Cs2PtIBr3 (Amm2)

This crystal was modelled from Cs2PtCl4 (Cmcm) by replacing 25% of the Cl by I in an ordered pattern, then replacing Cl by Br.

Method
We optimised the atoms and lattice with plane-wave PBEsol in our DFT code, keeping the symmetry. We then ran the hybrid HSE06@PBE (GPAW) on the result. For comparison we relaxed it with the machine-learned potential PET-OMat-S.

Spin-orbit coupling is left out of the properties listed below, though the crystal holds I and Pt. The formation energy's elemental references include the Br2 molecule and the I2 molecule.

Structure
The crystal is orthorhombic (Amm2). Its primitive cell in POSCAR format:
Cs2PtIBr3
1.0
5.629 -5.2939 0
5.629 5.2939 0
0 0 4.9603
I Br Cs Pt
1 3 2 1
Direct
0.2429 0.7571 0
0.2143 0.2185 0
0.7815 0.7857 0
0.7668 0.2332 0
0.9845 0.4891 0.5
0.5109 0.0155 0.5
0.9991 0.0009 0

Cs has 6 Br at 3.64 to 3.66 and 2 I at 3.86 Å; Pt has 3 Br at 2.44 to 2.46 and 1 I at 2.58 Å.

Properties
Property | PBEsol | HSE06@PBE | PET-OMat-S
Band gap (eV) | 1.55 | 2.77 | n/a
Formation energy (eV/atom) | −1.250 | n/a | −1.261
Volume per atom (Å³) | 42.23 | n/a | 46.93
Mean static permittivity | 5.5 | n/a | n/a
Bulk modulus (GPa) | 9 | n/a | 7

In PBEsol the gap is direct; the valence edge is mainly Pt d and I p; the conduction edge is mainly Pt d and Br p.

Stability
At 0 K, PBEsol finds no imaginary vibration at the zone centre.

Computing times, on virtual CPUs of a shared Intel Xeon (Granite Rapids) server
Method | k-points | One run
PBEsol (our DFT code) | 4×4×6 | 1.7 min on 1 CPU
HSE06@PBE (GPAW) | 2×2×3 | not given
PET-OMat-S | n/a | under 1 s on 1 CPU
One run is the wall time to compute the 7-atom cell from scratch, at fixed geometry with those k-points, plus any analysis of its bands, orbitals and charges, which differs between methods.